Relaxed structures: BaNb2O6

One point defect at a time was put into BaNb2O6: Nb vacancy; Ba interstitial; Cu interstitial. The perfect cell has 27 atoms. Its lattice was held, and the atoms relaxed.

A neutral Nb vacancy in BaNb2O6 (C2/m), 27-atom cell, spin-polarized, relaxed in r2SCAN:
26
Lattice="4.9559 -5.8642 0.0181 -4.9559 -5.8642 -0.0181 2.9488 0 -7.2769" pbc="T T T"
Ba 7.422 -5.864 -6.991
O 4.522 -5.864 -6.423
O -0.704 -7.706 -6.165
O -0.704 -4.022 -6.165
O 1.863 -7.879 -4.882
O 1.863 -3.849 -4.882
Nb 4.883 -5.864 -4.615
O 6.648 -5.864 -4.561
Nb 0.018 -7.752 -4.474
Nb 0.018 -3.976 -4.474
O 4.589 -7.791 -4.248
O -0.013 -5.864 -4.184
O 4.589 -3.937 -4.248
O -1.598 -7.905 -3.182
O 3.33 -5.864 -3.164
O -1.598 -3.823 -3.182
Nb 2.869 -7.878 -2.89
Nb 2.869 -3.851 -2.89
O 1.057 -7.891 -2.473
O 1.057 -3.837 -2.473
O -3.029 -5.864 -1.65
O 3.541 -7.831 -1.155
O -1.937 -5.864 -1.151
O 3.541 -3.897 -1.155
Ba 0.139 -7.929 -0.038
Ba 0.139 -3.799 -0.038

A neutral Ba interstitial in BaNb2O6 (C2/m), 27-atom cell, relaxed in r2SCAN:
28
Lattice="4.9559 -5.8642 0.0181 -4.9559 -5.8642 -0.0181 2.9488 0 -7.2769" pbc="T T T"
Ba 7.242 -5.918 -7.203
Ba 1.001 -6.059 -6.551
O 4.502 -5.907 -6.326
O -0.947 -7.63 -5.954
O -0.629 -4.228 -6.041
O 1.943 -4.035 -4.985
O 1.757 -7.815 -4.836
Nb 4.871 -5.913 -4.528
O 6.691 -5.914 -4.493
O 4.531 -7.869 -4.297
O 4.735 -4.009 -4.332
Nb 0.156 -3.931 -4.326
Nb -0.238 -7.862 -4.225
O -0.166 -5.817 -4.001
O -1.743 -3.889 -3.272
O -1.992 -7.669 -3.09
O 3.333 -5.956 -3.131
Nb 2.706 -7.871 -3.014
Nb 3.049 -3.814 -2.999
Nb -2.022 -5.77 -2.685
O 1.105 -3.717 -2.605
O 0.906 -7.983 -2.5
O -3.48 -5.687 -1.592
O -0.735 -5.815 -1.365
O 3.248 -7.966 -1.198
O 3.558 -3.794 -1.229
Ba 0.565 -3.718 -0.201
Ba 0.673 -8.158 -0.056

A neutral Ba interstitial in BaNb2O6 (C2/m), 27-atom cell, relaxed in PBEsol:
28
Lattice="4.9514 -5.8505 -0.0069 -4.9514 -5.8505 0.0069 2.9827 0 -7.207" pbc="T T T"
Ba 7.256 -5.897 -7.137
Ba 1.019 -6.015 -6.491
O 4.476 -5.882 -6.271
O -0.621 -4.218 -5.975
O -0.916 -7.586 -5.923
O 1.961 -4.02 -4.948
O 1.774 -7.768 -4.798
Nb 4.852 -5.868 -4.473
O 6.687 -5.901 -4.46
O 4.77 -3.955 -4.363
O 4.539 -7.851 -4.262
Nb 0.175 -3.909 -4.269
Nb -0.201 -7.825 -4.196
O -0.142 -5.804 -3.959
O -1.708 -3.887 -3.208
O -1.948 -7.68 -3.065
O 3.326 -5.95 -3.079
Nb 2.723 -7.867 -2.981
Nb 3.082 -3.834 -2.999
Nb -2.012 -5.78 -2.659
O 1.155 -3.742 -2.559
O 0.923 -7.994 -2.471
O -3.46 -5.711 -1.552
O -0.718 -5.827 -1.339
O 3.254 -7.947 -1.161
O 3.634 -3.793 -1.246
Ba 0.536 -3.711 -0.192
Ba 0.668 -8.113 -0.047

A neutral Cu interstitial in BaNb2O6 (C2/m), 27-atom cell, spin-polarized, relaxed in r2SCAN:
28
Lattice="4.9559 -5.8642 0.0181 -4.9559 -5.8642 -0.0181 2.9488 0 -7.2769" pbc="T T T"
Ba 3.317 -7.896 -7.21
Ba 7.27 -5.864 -7.198
Ba 3.317 -3.832 -7.21
Cu 0.409 -5.864 -6.883
O -0.57 -7.471 -6.171
O 4.644 -5.864 -6.188
O -0.57 -4.257 -6.171
O 1.902 -7.834 -4.879
O 1.902 -3.895 -4.879
O -3.024 -5.864 -4.67
Nb 0.113 -7.767 -4.439
Nb 0.113 -3.961 -4.439
Nb 5.064 -5.864 -4.33
O 4.602 -7.88 -4.19
O 4.602 -3.848 -4.19
O -0.225 -5.864 -3.912
O -1.716 -7.784 -3.179
O -1.716 -3.944 -3.179
O 3.301 -5.864 -3.073
Nb 2.896 -7.874 -2.831
Nb 2.896 -3.854 -2.831
Nb -2.073 -5.864 -2.713
O 1.082 -7.858 -2.477
O 1.082 -3.871 -2.477
O -3.86 -5.864 -2.278
O 3.45 -7.98 -1.097
O 3.45 -3.749 -1.097
O -1.257 -5.864 -1.007

A neutral Cu interstitial in BaNb2O6 (C2/m), 27-atom cell, spin-polarized, relaxed in PBEsol (doubtful):
28
Lattice="4.9514 -5.8505 -0.0069 -4.9514 -5.8505 0.0069 2.9827 0 -7.207" pbc="T T T"
Ba 3.312 -7.884 -7.161
Ba 7.312 -5.851 -7.169
Ba 3.312 -3.817 -7.161
Cu 0.427 -5.851 -6.785
O -0.548 -7.461 -6.119
O 4.646 -5.851 -6.136
O -0.548 -4.24 -6.119
O 1.928 -7.812 -4.835
O 1.928 -3.889 -4.835
O -3.014 -5.851 -4.616
Nb 0.137 -7.743 -4.38
Nb 0.137 -3.959 -4.38
Nb 5.062 -5.851 -4.32
O 4.64 -7.841 -4.142
O 4.64 -3.86 -4.142
O -0.211 -5.851 -3.868
O -1.683 -7.765 -3.143
O 3.326 -5.851 -3.056
O -1.683 -3.936 -3.143
Nb 2.925 -7.856 -2.815
Nb 2.925 -3.845 -2.815
Nb -2.055 -5.851 -2.682
O 1.101 -7.827 -2.451
O 1.101 -3.875 -2.451
O -3.855 -5.851 -2.257
O 3.467 -7.963 -1.067
O 3.467 -3.738 -1.067
O -1.255 -5.851 -0.948
